Relaxed structures from a DFT study of interstitial B in MoTe2 (P63/mmc)

They can include metastable forms and reference structures, such as a clean host or a free molecule. Learned potentials proposed many of the starting structures, and made any amorphous part.

A periodic cell (BMo18Te36, charge +1), relaxed in DD-RSH-CAM:
55
Lattice="10.6266 0 0 5.3133 9.2029 0 0 0 14.1809" pbc="T T T"
Te 10.637 4.255 1.625
Te 5.318 1.014 1.733
Te 5.317 6.988 1.661
Te 12.417 7.18 1.735
Te 1.711 1.027 1.807
Te 8.927 1.02 1.811
Te 3.509 4.05 1.778
Te 7.129 4.055 1.768
Te 8.852 7.173 1.761
B 10.602 0.352 3.505
Mo 3.544 1.989 3.532
Mo 7.082 2.004 3.528
Mo 10.627 2.423 3.53
Mo 5.315 5.051 3.534
Mo 8.908 5.118 3.531
Mo 12.352 5.148 3.533
Mo 6.962 8.035 3.529
Mo 14.271 8.02 3.528
Mo 10.648 8.203 3.531
Te 1.704 1.02 5.248
Te 8.927 1.022 5.243
Te 5.322 1.013 5.328
Te 3.508 4.049 5.288
Te 7.13 4.052 5.296
Te 8.851 7.175 5.3
Te 12.42 7.183 5.326
Te 10.636 4.253 5.439
Te 5.317 7.003 5.396
Te 3.537 2.032 8.841
Te 7.088 2.031 8.842
Te 10.624 2.045 8.841
Te 5.313 5.096 8.844
Te 8.848 5.112 8.845
Te 12.402 5.111 8.844
Te 7.079 8.174 8.841
Te 10.626 8.174 8.845
Te 14.174 8.173 8.844
Mo 1.77 1.02 10.615
Mo 5.316 1.019 10.617
Mo 8.863 1.02 10.617
Mo 3.544 4.08 10.616
Mo 7.089 4.08 10.617
Mo 10.63 4.096 10.615
Mo 5.319 7.148 10.617
Mo 8.855 7.161 10.618
Mo 12.405 7.159 10.617
Te 3.536 2.032 12.392
Te 7.087 2.032 12.393
Te 10.626 2.046 12.389
Te 5.312 5.094 12.389
Te 8.85 5.111 12.388
Te 12.401 5.109 12.388
Te 7.079 8.175 12.391
Te 10.627 8.173 12.391
Te 14.174 8.172 12.39

A periodic cell (BMo18Te36, charge -1), relaxed in DD-RSH-CAM:
55
Lattice="10.6266 0 0 5.3133 9.2029 0 0 0 14.1809" pbc="T T T"
Te 10.632 4.16 1.682
Te 8.913 7.132 1.678
Te 12.357 7.133 1.66
Te 1.771 1.026 1.793
Te 5.316 1 1.777
Te 8.866 1.03 1.804
Te 3.526 4.102 1.774
Te 7.111 4.105 1.763
Te 5.322 7.158 1.808
Mo 3.544 2.046 3.527
Mo 7.077 2.054 3.525
Mo 10.633 2.246 3.526
Mo 5.317 5.093 3.528
Mo 8.906 5.146 3.527
Mo 12.349 5.16 3.527
Mo 7.261 8.087 3.524
Mo 10.641 8.105 3.525
Mo 13.985 8.075 3.524
B 15.92 9.195 3.524
Te 8.865 1.029 5.246
Te 5.321 7.161 5.244
Te 1.768 1.023 5.256
Te 5.317 1 5.274
Te 3.524 4.101 5.281
Te 7.111 4.103 5.29
Te 10.633 4.16 5.371
Te 8.912 7.133 5.373
Te 12.358 7.134 5.392
Te 3.542 2.043 8.839
Te 7.083 2.043 8.841
Te 10.625 2.044 8.844
Te 5.312 5.112 8.839
Te 8.851 5.111 8.845
Te 12.399 5.113 8.843
Te 7.083 8.18 8.843
Te 10.627 8.182 8.847
Te 14.171 8.182 8.844
Mo 1.776 1.027 10.62
Mo 5.315 1.029 10.621
Mo 8.857 1.028 10.621
Mo 3.547 4.09 10.619
Mo 7.084 4.091 10.621
Mo 10.629 4.093 10.62
Mo 5.318 7.159 10.62
Mo 8.857 7.161 10.62
Mo 12.404 7.162 10.621
Te 3.541 2.044 12.402
Te 7.083 2.044 12.403
Te 10.626 2.045 12.398
Te 5.311 5.112 12.401
Te 8.851 5.11 12.396
Te 12.4 5.111 12.394
Te 7.082 8.18 12.397
Te 10.627 8.18 12.397
Te 14.171 8.181 12.397

A periodic cell (BMo18Te36, net moment 1 μB), relaxed in DD-RSH-CAM:
55
Lattice="10.6266 0 0 5.3133 9.2029 0 0 0 14.1809" pbc="T T T"
Te 10.633 4.212 1.647
Te 5.323 7.061 1.737
Te 8.89 7.156 1.721
Te 12.387 7.159 1.703
Te 1.729 1.016 1.805
Te 5.321 1.014 1.754
Te 8.906 1.018 1.81
Te 3.514 4.072 1.777
Te 7.125 4.079 1.768
B 10.612 0.224 3.53
Mo 3.539 2.011 3.529
Mo 7.089 2.027 3.529
Mo 10.627 2.353 3.532
Mo 5.316 5.058 3.531
Mo 8.915 5.134 3.531
Mo 12.344 5.149 3.531
Mo 7.127 8.062 3.53
Mo 14.125 8.055 3.53
Mo 10.647 8.165 3.53
Te 8.905 1.019 5.25
Te 1.731 1.015 5.255
Te 5.322 1.014 5.304
Te 3.513 4.07 5.284
Te 7.126 4.077 5.293
Te 5.324 7.062 5.325
Te 8.889 7.157 5.34
Te 10.635 4.213 5.415
Te 12.388 7.158 5.357
Te 3.539 2.037 8.838
Te 7.085 2.036 8.84
Te 10.624 2.043 8.843
Te 5.312 5.102 8.839
Te 8.85 5.111 8.844
Te 12.401 5.111 8.843
Te 7.08 8.177 8.84
Te 10.626 8.178 8.844
Te 14.172 8.177 8.841
Mo 1.773 1.022 10.616
Mo 5.315 1.024 10.617
Mo 8.859 1.022 10.617
Mo 3.546 4.084 10.616
Mo 7.087 4.084 10.616
Mo 10.629 4.094 10.616
Mo 5.318 7.153 10.615
Mo 8.855 7.161 10.616
Mo 12.405 7.16 10.616
Te 3.538 2.037 12.395
Te 7.085 2.036 12.394
Te 10.625 2.044 12.39
Te 5.312 5.102 12.392
Te 8.85 5.111 12.388
Te 12.401 5.111 12.388
Te 7.079 8.177 12.391
Te 10.627 8.176 12.39
Te 14.173 8.175 12.391

A periodic cell (BMo18Te36, charge +3), relaxed in DD-RSH-CAM:
55
Lattice="10.6266 0 0 5.3133 9.2029 0 0 0 14.1809" pbc="T T T"
Te 1.772 1.015 1.784
Te 5.312 1.014 1.784
Te 8.856 1.014 1.779
Te 3.542 4.083 1.777
Te 7.084 4.085 1.779
Te 10.627 4.083 1.78
Te 5.315 7.153 1.778
Te 8.856 7.153 1.783
Te 12.399 7.151 1.78
Mo 3.538 2.04 3.556
Mo 7.081 2.036 3.552
Mo 10.62 2.035 3.552
Mo 5.307 5.104 3.551
Mo 8.849 5.101 3.553
Mo 12.395 5.101 3.553
Mo 7.078 8.167 3.558
Mo 10.625 8.166 3.558
Mo 14.165 8.166 3.554
Te 1.768 1.02 5.323
Te 5.317 1.019 5.323
Te 8.855 1.015 5.321
Te 3.543 4.088 5.328
Te 7.081 4.084 5.323
Te 10.626 4.085 5.323
Te 5.312 7.149 5.329
Te 8.856 7.148 5.328
Te 12.402 7.148 5.327
Te 7.027 1.992 8.737
Te 10.694 1.977 8.725
Te 8.84 5.202 8.729
Te 5.287 5.109 8.827
Te 12.394 5.1 8.827
Te 14.164 8.14 8.835
Te 7.087 8.179 8.84
Te 10.636 8.173 8.844
Te 3.545 2.044 8.851
B 8.85 3.066 9.702
Mo 1.755 1.046 10.627
Mo 5.339 1.029 10.624
Mo 8.864 0.987 10.615
Mo 3.529 4.086 10.638
Mo 7.058 4.099 10.607
Mo 10.634 4.08 10.596
Mo 5.33 7.149 10.623
Mo 8.872 7.135 10.627
Mo 12.386 7.132 10.636
Te 3.544 2.032 12.412
Te 7.097 2.039 12.432
Te 10.617 2.036 12.439
Te 5.297 5.108 12.431
Te 8.85 5.099 12.429
Te 12.381 5.093 12.435
Te 14.167 8.14 12.427
Te 7.093 8.178 12.409
Te 10.624 8.174 12.416

A periodic cell (BMo18Te36, atomic moments summing to 0.9 μB), relaxed in r2SCAN+rVV10:
55
Lattice="10.6266 0 0 5.3133 9.2029 0 0 0 14.1809" pbc="T T T"
Te 1.84 1.069 1.743
Te 10.62 4.124 1.734
Te 8.872 7.147 1.728
Te 12.307 7.11 1.654
Te 5.336 1.013 1.785
Te 8.877 1.004 1.816
Te 3.54 4.123 1.781
Te 7.093 4.101 1.76
Te 5.303 7.191 1.819
Mo 3.564 2.065 3.562
Mo 7.097 2.051 3.561
Mo 10.697 2.147 3.562
Mo 5.319 5.12 3.562
Mo 8.849 5.121 3.561
Mo 12.353 5.155 3.563
Mo 13.902 8.032 3.562
Mo 10.633 8.121 3.561
Mo 7.21 8.196 3.561
B 15.744 9.088 3.562
Te 5.337 1.013 5.337
Te 8.877 1.002 5.307
Te 3.541 4.121 5.344
Te 5.303 7.19 5.304
Te 1.84 1.069 5.381
Te 7.094 4.099 5.363
Te 10.62 4.124 5.391
Te 8.873 7.145 5.393
Te 12.308 7.11 5.469
Te 3.549 2.048 8.858
Te 7.09 2.044 8.856
Te 10.629 2.043 8.859
Te 5.316 5.117 8.856
Te 8.854 5.112 8.861
Te 12.4 5.109 8.862
Te 7.083 8.184 8.859
Te 10.624 8.182 8.864
Te 14.167 8.18 8.86
Mo 1.783 1.031 10.655
Mo 5.324 1.03 10.655
Mo 8.864 1.027 10.654
Mo 3.555 4.096 10.654
Mo 7.091 4.094 10.654
Mo 10.633 4.092 10.654
Mo 5.32 7.164 10.654
Mo 8.859 7.163 10.654
Mo 12.404 7.161 10.654
Te 10.628 2.043 12.45
Te 8.853 5.111 12.447
Te 12.399 5.109 12.444
Te 7.082 8.183 12.448
Te 10.624 8.181 12.445
Te 14.167 8.18 12.448
Te 3.548 2.048 12.45
Te 7.089 2.044 12.452
Te 5.315 5.117 12.451
